Relaxed structures: Sr2ZrTiO6

In Sr2ZrTiO6 at 2 GPa, every Ti atom was replaced by Ru, Sn or Hf. Each began in the structure of Sr2ZrTiO6, and the atoms and the lattice relaxed at 2 GPa within its symmetry.

Sr2ZrRuO6 (Amm2), at 2 GPa, spin-polarized, relaxed in PBEsol (VASP):
{"group": "Amm2", "cell": {"a": 8.026, "b": 5.677, "c": 5.676}, "sites": [["O", "4c", 0.2569, 0, 0.5061], ["O", "4d", 0, 0.2481, 0.2534], ["O", "4e", 0.5, 0.2498, 0.256], ["Ru", "2b", 0.5, 0, 0.5063], ["Sr", "4c", 0.2597, 0, 0.0072], ["Zr", "2a", 0, 0, 0.506]]}

Sr2ZrSnO6 (Amm2), at 2 GPa, relaxed in PBEsol (VASP):
{"group": "Amm2", "cell": {"a": 8.122, "b": 5.79, "c": 5.791}, "sites": [["O", "4c", 0.2527, 0, 0.507], ["O", "4d", 0, 0.2456, 0.7619], ["O", "4e", 0.5, 0.2489, 0.756], ["Sn", "2b", 0.5, 0, 0.5042], ["Sr", "4c", 0.2541, 0, 0.9995], ["Zr", "2a", 0, 0, 0.5051]]}

Sr2ZrHfO6 (Amm2), at 2 GPa, relaxed in PBEsol (VASP):
{"group": "Amm2", "cell": {"a": 8.191, "b": 5.79, "c": 5.82}, "sites": [["Hf", "2b", 0.5, 0, 0.4994], ["O", "4c", 0.2516, 0, 0.5196], ["O", "4d", 0, 0.2399, 0.7694], ["O", "4e", 0.5, 0.2447, 0.7614], ["Sr", "4c", 0.2517, 0, 0.9784], ["Zr", "2a", 0, 0, 0.5011]]}
